Zn8Se5STe2 (F222)

Zn8Se5STe2 was derived from Pb4Se3Te (Pmmm; itself made from PbSe by substitution) by rearranging the Se and Te atoms into a pattern of space group Fmmm, then replacing 16.7% of the Se by S in an ordered pattern, then replacing Pb by Zn.

Method
r2SCAN: meta-GGA DFT (VASP), gave the structure
PBEsol: plane-wave DFT (GPAW), relaxed for itself
PET-MAD-S 1.6: machine-learned potential, relaxed for itself

Computing times, on virtual CPUs of a shared Intel Xeon server
Method | k-points | One run
r2SCAN (VASP) | 6×6×6 | not given
r2SCAN (GPAW) | 6×6×6 | 29 min on 8 CPUs
PBEsol (GPAW) | 6×6×6 | 6.8 min on 8 CPUs
HSE06 (VASP) | 3×3×3 | not given
PET-MAD-S 1.6 | n/a | under 1 s on 1 CPU
One run is the wall time to compute the 16-atom cell from scratch, at fixed geometry with those k-points, plus any analysis of its bands, orbitals and charges, which differs between methods.

A machine-learned potential finds that this structure, once disturbed, distorts and gains at least 120 meV per atom. The formation energy's elemental references include the S8 molecule. The density of states is a broadened average over interpolated bands, and can be 20% or more from the value at the Fermi level itself.

Structure
data_Zn8Se5STe2
_symmetry_space_group_name_H-M 'F222'
_symmetry_Int_Tables_number 22
_cell_length_a 7.692
_cell_length_b 10.664
_cell_length_c 15.69
_cell_angle_alpha 90
_cell_angle_beta 90
_cell_angle_gamma 90
loop_
_atom_site_label
_atom_site_fract_x
_atom_site_fract_y
_atom_site_fract_z
S1 0.25 0.25 0.75
Se1 0.25 0.25 0.25
Se2 0 0 0.3793
Te1 0 0 0.1302
Se3 0.25 0.25 0.5147
Zn1 0.25 0.003 0.75
Zn2 0.0256 0.2399 0.6349
Zn3 0.2739 0 0

Stability
At 0 K, PET-MAD-S 1.6 finds it unstable, with imaginary vibration at the zone centre (down to 87i cm⁻¹).

Properties
Property | r2SCAN | PBEsol | PET-MAD-S 1.6
Formation energy (eV/atom) | −0.443 | −0.343 | −0.465
Volume per atom (Å³) | 20.11 | 19.22 | 19.94
Density of states within 0.4 eV of E_F (states/eV per atom) | 0.26 | 0.32 | n/a

It has no band gap in r2SCAN, and the states at the Fermi level are mainly Se p and Te p.